Relaxed structures: Nb2O5

A uniaxial stress strained Nb2O5 along [001]. Positive strain is tensile. The atoms and the rest of the lattice relaxed, so that the only stress is the imposed one.

Nb2O5 (Pmmn), -2% uniaxial strain along [001], relaxed in PBEsol:
{"group": "Pmmn", "origin": 2, "cell": {"a": 3.827, "b": 12.954, "c": 3.874}, "sites": [["Nb", "4e", 0.25, 0.1037, 0.9502], ["O", "2a", 0.25, 0.25, 0.9903], ["O", "4e", 0.25, 0.0996, 0.4851], ["O", "4e", 0.25, 0.5655, 0.0032]]}

Nb2O5 (Pmmn), -1% uniaxial strain along [001], relaxed in PBEsol:
{"group": "Pmmn", "origin": 2, "cell": {"a": 3.823, "b": 12.923, "c": 3.913}, "sites": [["Nb", "4e", 0.25, 0.1036, 0.9421], ["O", "2a", 0.25, 0.25, 0.9889], ["O", "4e", 0.25, 0.1004, 0.484], ["O", "4e", 0.25, 0.5653, 0.0043]]}

Nb2O5 (Pmmn), +1% uniaxial strain along [001], relaxed in PBEsol (doubtful):
{"group": "Pmmn", "origin": 2, "cell": {"a": 3.816, "b": 12.86, "c": 3.992}, "sites": [["Nb", "4e", 0.25, 0.1033, 0.9293], ["O", "2a", 0.25, 0.25, 0.9861], ["O", "4e", 0.25, 0.1011, 0.4836], ["O", "4e", 0.25, 0.5652, 0.0063]]}

Nb2O5 (Pmmn), +2% uniaxial strain along [001], relaxed in PBEsol (doubtful):
{"group": "Pmmn", "origin": 2, "cell": {"a": 3.814, "b": 12.829, "c": 4.032}, "sites": [["Nb", "4e", 0.25, 0.1031, 0.9239], ["O", "2a", 0.25, 0.25, 0.9849], ["O", "4e", 0.25, 0.1012, 0.4841], ["O", "4e", 0.25, 0.5652, 0.0072]]}

Nb2O5 (Pmmn), +2% uniaxial strain along [001], other dimensions held, relaxed in PBEsol (doubtful):
{"group": "Pmmn", "origin": 2, "cell": {"a": 3.819, "b": 12.892, "c": 4.032}, "sites": [["Nb", "4e", 0.25, 0.1033, 0.9264], ["O", "2a", 0.25, 0.25, 0.9854], ["O", "4e", 0.25, 0.1014, 0.4863], ["O", "4e", 0.25, 0.565, 0.0066]]}
